Relaxed structures: RuCoPtNi

Films of RuCoPtNi with (110) faces were cut to different thicknesses. Each has the bulk's composition, and bare surfaces. The in-plane lattice was held at the bulk's, and all atoms relaxed.

The (110) surface of RuCoPtNi (P4mm), 3.7 Å film, spin-polarized, relaxed in PBEsol:
8
Lattice="7.1408 0 0 0 3.7118 0 0 0 14.8559" pbc="T T F"
Pt 0.015 1.856 6.446
Ni 1.775 0 6.567
Co 5.382 0 6.667
Ru 3.539 1.856 6.651
Ru 3.539 0 8.204
Co 5.382 1.856 8.189
Ni 1.775 1.856 8.289
Pt 0.015 0 8.41

The (110) surface of RuCoPtNi (P4mm), 5.6 Å film, spin-polarized, relaxed in PBEsol:
12
Lattice="7.1408 0 0 0 3.7118 0 0 0 16.7118" pbc="T T F"
Pt 7.128 1.856 6.473
Ni 1.83 0 6.601
Co 5.297 0 6.604
Ru 3.593 1.856 6.597
Ru 3.604 0 8.356
Pt 7.131 0 8.356
Ni 1.83 1.856 8.356
Co 5.294 1.856 8.356
Ni 1.83 0 10.111
Co 5.297 0 10.108
Ru 3.593 1.856 10.114
Pt 7.128 1.856 10.239

The (110) surface of RuCoPtNi (P4mm), 7.4 Å film, spin-polarized, relaxed in PBEsol:
16
Lattice="7.1408 0 0 0 3.7118 0 0 0 18.5676" pbc="T T F"
Pt 7.137 1.856 6.463
Ni 1.829 0 6.595
Co 5.318 0 6.62
Ru 3.568 1.856 6.614
Ru 3.595 0 8.317
Pt 7.132 0 8.346
Co 5.287 1.856 8.323
Ni 1.837 1.856 8.367
Ni 1.837 0 10.2
Co 5.287 0 10.244
Pt 7.132 1.856 10.221
Ru 3.595 1.856 10.25
Co 5.318 1.856 11.948
Ru 3.568 0 11.953
Ni 1.829 1.856 11.973
Pt 7.137 0 12.104
